Tetragonal Ni9In3C from first principles

This crystal was built from Ni9Ga3C (P4/mmm; itself made from Ni9Al3C by substitution) by replacing Ga by In.

Method
PBE: plane-wave DFT (Quantum ESPRESSO), gave the structure
MACE-MPA-0: machine-learned potential, relaxed for itself

Computing times, on virtual CPUs of a shared server
Method | k-points | One run
PBE (Quantum ESPRESSO) | 8×8×3 | 4 min on 8 CPUs
MACE-MPA-0 | n/a | under 1 s on 1 CPU
One run is the wall time to compute the 13-atom cell from scratch, at fixed geometry with those k-points, plus any analysis of its bands, orbitals and charges, which differs between methods.

The density of states is a broadened average over interpolated bands, and can be 20% or more from the value at the Fermi level itself. The properties listed below are for a state with no moment on Ni. The formation energy's elemental references include diamond-cubic C.

Structure
{"space_group": "P4/mmm (No. 123)", "abc_angstrom": [3.832, 3.832, 11.126], "angles": [90, 90, 90], "sites": [["C", "1c", 0.5, 0.5, 0], ["Ni", "2h", 0.5, 0.5, 0.1699], ["Ni", "1d", 0.5, 0.5, 0.5], ["Ni", "2f", 0, 0.5, 0], ["Ni", "4i", 0, 0.5, 0.3375], ["In", "2g", 0, 0, 0.1778], ["In", "1b", 0, 0, 0.5]]}

Properties
Method | Formation energy (eV/atom) | Volume per atom (Å³) | Bulk modulus (GPa) | Density of states within 0.4 eV of E_F (states/eV per atom)
PBE | −0.062 | 12.57 | n/a | 0.77
MACE-MPA-0 | −0.063 | 12.54 | 156 | n/a

It has no band gap in PBE, and the states at the Fermi level are mainly Ni d.

Stability
At 0 K, MACE-MPA-0 finds no imaginary vibration in a supercell of 52 atoms.